Relaxed structures: MnRuAs

Biaxial strain was applied to MnRuAs in the (0001) plane. Positive strain is tensile. The atoms and the rest of the lattice relaxed, so that the only stress is the imposed one.

MnRuAs (P-62m), spin-polarized, unstable to distortion according to a learned potential, relaxed in PBEsol (GPAW):
{"group": "P-62m", "cell": {"a": 6.442, "c": 3.575}, "sites": [["As", "1b", 0, 0, 0.5], ["As", "2c", "1/3", "2/3", 0], ["Mn", "3g", 0, 0.5949, 0.5], ["Ru", "3f", 0, 0.2575, 0]]}

MnRuAs (P-62m), spin-polarized, unstable to distortion according to a learned potential, relaxed in LAK (VASP):
{"group": "P-62m", "cell": {"a": 6.603, "c": 3.644}, "sites": [["As", "1b", 0, 0, 0.5], ["As", "2c", "1/3", "2/3", 0], ["Mn", "3g", 0, 0.5975, 0.5], ["Ru", "3f", 0, 0.2572, 0]]}

MnRuAs (P-62m), -3% biaxial strain in the (0001) plane, spin-polarized, relaxed in PBEsol (GPAW):
{"group": "P-62m", "cell": {"a": 6.249, "c": 3.698}, "sites": [["As", "1b", 0, 0, 0.5], ["As", "2c", "1/3", "2/3", 0], ["Mn", "3g", 0, 0.587, 0.5], ["Ru", "3f", 0, 0.256, 0]]}

MnRuAs (P-62m), -3% biaxial strain in the (0001) plane, spin-polarized, relaxed in LAK (VASP):
{"group": "P-62m", "cell": {"a": 6.405, "c": 3.754}, "sites": [["As", "1b", 0, 0, 0.5], ["As", "2c", "1/3", "2/3", 0], ["Mn", "3g", 0, 0.591, 0.5], ["Ru", "3f", 0, 0.2573, 0]]}

MnRuAs (P-62m), -1.5% biaxial strain in the (0001) plane, spin-polarized, relaxed in PBEsol (GPAW):
{"group": "P-62m", "cell": {"a": 6.345, "c": 3.635}, "sites": [["As", "1b", 0, 0, 0.5], ["As", "2c", "1/3", "2/3", 0], ["Mn", "3g", 0, 0.591, 0.5], ["Ru", "3f", 0, 0.2567, 0]]}

MnRuAs (P-62m), -1.5% biaxial strain in the (0001) plane, spin-polarized, relaxed in LAK (VASP):
{"group": "P-62m", "cell": {"a": 6.504, "c": 3.697}, "sites": [["As", "1b", 0, 0, 0.5], ["As", "2c", "1/3", "2/3", 0], ["Mn", "3g", 0, 0.5948, 0.5], ["Ru", "3f", 0, 0.2574, 0]]}

MnRuAs (P-62m), +1.5% biaxial strain in the (0001) plane, spin-polarized, relaxed in PBEsol (GPAW):
{"group": "P-62m", "cell": {"a": 6.539, "c": 3.512}, "sites": [["As", "1b", 0, 0, 0.5], ["As", "2c", "1/3", "2/3", 0], ["Mn", "3g", 0, 0.5981, 0.5], ["Ru", "3f", 0, 0.2583, 0]]}

MnRuAs (P-62m), +1.5% biaxial strain in the (0001) plane, spin-polarized, relaxed in LAK (VASP):
{"group": "P-62m", "cell": {"a": 6.703, "c": 3.556}, "sites": [["As", "1b", 0, 0, 0.5], ["As", "2c", "1/3", "2/3", 0], ["Mn", "3g", 0, 0.5995, 0.5], ["Ru", "3f", 0, 0.2572, 0]]}

MnRuAs (P-62m), +3% biaxial strain in the (0001) plane, spin-polarized, relaxed in PBEsol (GPAW):
{"group": "P-62m", "cell": {"a": 6.635, "c": 3.432}, "sites": [["As", "1b", 0, 0, 0.5], ["As", "2c", "1/3", "2/3", 0], ["Mn", "3g", 0, 0.6008, 0.5], ["Ru", "3f", 0, 0.26, 0]]}

MnRuAs (P-62m), +3% biaxial strain in the (0001) plane, spin-polarized, relaxed in LAK (VASP):
{"group": "P-62m", "cell": {"a": 6.802, "c": 3.471}, "sites": [["As", "1b", 0, 0, 0.5], ["As", "2c", "1/3", "2/3", 0], ["Mn", "3g", 0, 0.6012, 0.5], ["Ru", "3f", 0, 0.2593, 0]]}

MnRuAs (P-62m), +3% biaxial strain in the (0001) plane, other dimensions held, spin-polarized, relaxed in PBEsol (GPAW):
{"group": "P-62m", "cell": {"a": 6.635, "c": 3.575}, "sites": [["As", "1b", 0, 0, 0.5], ["As", "2c", "1/3", "2/3", 0], ["Mn", "3g", 0, 0.5989, 0.5], ["Ru", "3f", 0, 0.2572, 0]]}

MnRuAs (P-62m), +3% biaxial strain in the (0001) plane, other dimensions held, spin-polarized, relaxed in LAK (VASP):
{"group": "P-62m", "cell": {"a": 6.802, "c": 3.643}, "sites": [["As", "1b", 0, 0, 0.5], ["As", "2c", "1/3", "2/3", 0], ["Mn", "3g", 0, 0.5995, 0.5], ["Ru", "3f", 0, 0.2554, 0]]}
